Relaxed structures: HfWS2Te2

In HfWS2Te2, every W atom was replaced by Mo, Sn or Re. Each began in the structure of HfWS2Te2, and the atoms and the lattice relaxed within its symmetry.

HfWS2Te2 (P3m1), relaxed in rVV10 (our DFT code):
{"group": "P3m1", "cell": {"a": 3.553, "c": 13.34}, "sites": [["Hf", "1b", "1/3", "2/3", 0.2177], ["S", "1b", "1/3", "2/3", 0.8852], ["S", "1c", "2/3", "1/3", 0.1077], ["Te", "1b", "1/3", "2/3", 0.6371], ["Te", "1c", "2/3", "1/3", 0.3743], ["W", "1c", "2/3", "1/3", 0.778]]}

HfWS2Te2 (P3m1), relaxed in LDA (VASP):
{"group": "P3m1", "cell": {"a": 3.429, "c": 13.042}, "sites": [["Hf", "1b", "1/3", "2/3", 0.2183], ["S", "1b", "1/3", "2/3", 0.8862], ["S", "1c", "2/3", "1/3", 0.106], ["Te", "1b", "1/3", "2/3", 0.6345], ["Te", "1c", "2/3", "1/3", 0.3778], ["W", "1c", "2/3", "1/3", 0.7772]]}

HfWS2Te2 (P3m1), relaxed in vdW-DF (SIESTA):
{"group": "P3m1", "cell": {"a": 3.603, "c": 13.846}, "sites": [["Hf", "1b", "1/3", "2/3", 0.2178], ["S", "1b", "1/3", "2/3", 0.8818], ["S", "1c", "2/3", "1/3", 0.1129], ["Te", "1b", "1/3", "2/3", 0.6418], ["Te", "1c", "2/3", "1/3", 0.3673], ["W", "1c", "2/3", "1/3", 0.7784]]}

HfMoS2Te2 (P3m1), relaxed in rVV10 (our DFT code):
{"group": "P3m1", "cell": {"a": 3.561, "c": 13.297}, "sites": [["Hf", "1b", "1/3", "2/3", 0.2172], ["Mo", "1c", "2/3", "1/3", 0.7783], ["S", "1b", "1/3", "2/3", 0.8856], ["S", "1c", "2/3", "1/3", 0.1073], ["Te", "1b", "1/3", "2/3", 0.6375], ["Te", "1c", "2/3", "1/3", 0.3741]]}

HfMoS2Te2 (P3m1), relaxed in LDA (VASP):
{"group": "P3m1", "cell": {"a": 3.431, "c": 13.0}, "sites": [["Hf", "1b", "1/3", "2/3", 0.218], ["Mo", "1c", "2/3", "1/3", 0.7774], ["S", "1b", "1/3", "2/3", 0.8862], ["S", "1c", "2/3", "1/3", 0.1055], ["Te", "1b", "1/3", "2/3", 0.6349], ["Te", "1c", "2/3", "1/3", 0.378]]}

HfMoS2Te2 (P3m1), relaxed in r2SCAN+rVV10 (our DFT code):
{"group": "P3m1", "cell": {"a": 3.52, "c": 13.262}, "sites": [["Hf", "1b", "1/3", "2/3", 0.2189], ["Mo", "1c", "2/3", "1/3", 0.7768], ["S", "1b", "1/3", "2/3", 0.8832], ["S", "1c", "2/3", "1/3", 0.1098], ["Te", "1b", "1/3", "2/3", 0.6386], ["Te", "1c", "2/3", "1/3", 0.3726]]}

HfMoS2Te2 (P3m1), relaxed in vdW-DF (SIESTA):
{"group": "P3m1", "cell": {"a": 3.615, "c": 13.825}, "sites": [["Hf", "1b", "1/3", "2/3", 0.2176], ["Mo", "1c", "2/3", "1/3", 0.7785], ["S", "1b", "1/3", "2/3", 0.8819], ["S", "1c", "2/3", "1/3", 0.113], ["Te", "1b", "1/3", "2/3", 0.6422], ["Te", "1c", "2/3", "1/3", 0.3669]]}

HfSnS2Te2 (P3m1), unstable to distortion according to a learned potential, relaxed in rVV10 (our DFT code):
{"group": "P3m1", "cell": {"a": 3.715, "c": 13.979}, "sites": [["Hf", "1b", "1/3", "2/3", 0.215], ["S", "1b", "1/3", "2/3", 0.9072], ["S", "1c", "2/3", "1/3", 0.1153], ["Sn", "1c", "2/3", "1/3", 0.7975], ["Te", "1b", "1/3", "2/3", 0.6048], ["Te", "1c", "2/3", "1/3", 0.3602]]}

HfSnS2Te2 (P3m1), unstable to distortion according to a learned potential, relaxed in LDA (VASP):
{"group": "P3m1", "cell": {"a": 3.574, "c": 13.485}, "sites": [["Hf", "1b", "1/3", "2/3", 0.2162], ["S", "1b", "1/3", "2/3", 0.9055], ["S", "1c", "2/3", "1/3", 0.1133], ["Sn", "1c", "2/3", "1/3", 0.7917], ["Te", "1b", "1/3", "2/3", 0.6074], ["Te", "1c", "2/3", "1/3", 0.366]]}

HfSnS2Te2 (P3m1), unstable to distortion according to a learned potential, relaxed in r2SCAN+rVV10 (our DFT code):
{"group": "P3m1", "cell": {"a": 3.667, "c": 13.875}, "sites": [["Hf", "1b", "1/3", "2/3", 0.2173], ["S", "1b", "1/3", "2/3", 0.8992], ["S", "1c", "2/3", "1/3", 0.1167], ["Sn", "1c", "2/3", "1/3", 0.7901], ["Te", "1b", "1/3", "2/3", 0.6165], ["Te", "1c", "2/3", "1/3", 0.3602]]}

HfSnS2Te2 (P3m1), unstable to distortion according to a learned potential, relaxed in vdW-DF (SIESTA):
{"group": "P3m1", "cell": {"a": 3.768, "c": 14.577}, "sites": [["Hf", "1b", "1/3", "2/3", 0.2159], ["S", "1b", "1/3", "2/3", 0.9045], ["S", "1c", "2/3", "1/3", 0.1204], ["Sn", "1c", "2/3", "1/3", 0.7976], ["Te", "1b", "1/3", "2/3", 0.6071], ["Te", "1c", "2/3", "1/3", 0.3545]]}

HfReS2Te2 (P3m1), unstable to distortion according to a learned potential, relaxed in rVV10 (our DFT code):
{"group": "P3m1", "cell": {"a": 3.618, "c": 12.914}, "sites": [["Hf", "1b", "1/3", "2/3", 0.2192], ["Re", "1c", "2/3", "1/3", 0.7774], ["S", "1b", "1/3", "2/3", 0.8795], ["S", "1c", "2/3", "1/3", 0.1077], ["Te", "1b", "1/3", "2/3", 0.639], ["Te", "1c", "2/3", "1/3", 0.3772]]}

HfReS2Te2 (P3m1), unstable to distortion according to a learned potential, relaxed in LDA (VASP):
{"group": "P3m1", "cell": {"a": 3.498, "c": 12.538}, "sites": [["Hf", "1b", "1/3", "2/3", 0.2215], ["Re", "1c", "2/3", "1/3", 0.7755], ["S", "1b", "1/3", "2/3", 0.8793], ["S", "1c", "2/3", "1/3", 0.1073], ["Te", "1b", "1/3", "2/3", 0.6338], ["Te", "1c", "2/3", "1/3", 0.3826]]}

HfReS2Te2 (P3m1), unstable to distortion according to a learned potential, relaxed in r2SCAN+rVV10 (our DFT code):
{"group": "P3m1", "cell": {"a": 3.57, "c": 12.909}, "sites": [["Hf", "1b", "1/3", "2/3", 0.2205], ["Re", "1c", "2/3", "1/3", 0.7763], ["S", "1b", "1/3", "2/3", 0.8768], ["S", "1c", "2/3", "1/3", 0.1097], ["Te", "1b", "1/3", "2/3", 0.6413], ["Te", "1c", "2/3", "1/3", 0.3754]]}

HfReS2Te2 (P3m1), unstable to distortion according to a learned potential, relaxed in vdW-DF (SIESTA):
{"group": "P3m1", "cell": {"a": 3.65, "c": 13.471}, "sites": [["Hf", "1b", "1/3", "2/3", 0.2203], ["Re", "1c", "2/3", "1/3", 0.7768], ["S", "1b", "1/3", "2/3", 0.8756], ["S", "1c", "2/3", "1/3", 0.1137], ["Te", "1b", "1/3", "2/3", 0.642], ["Te", "1c", "2/3", "1/3", 0.3717]]}
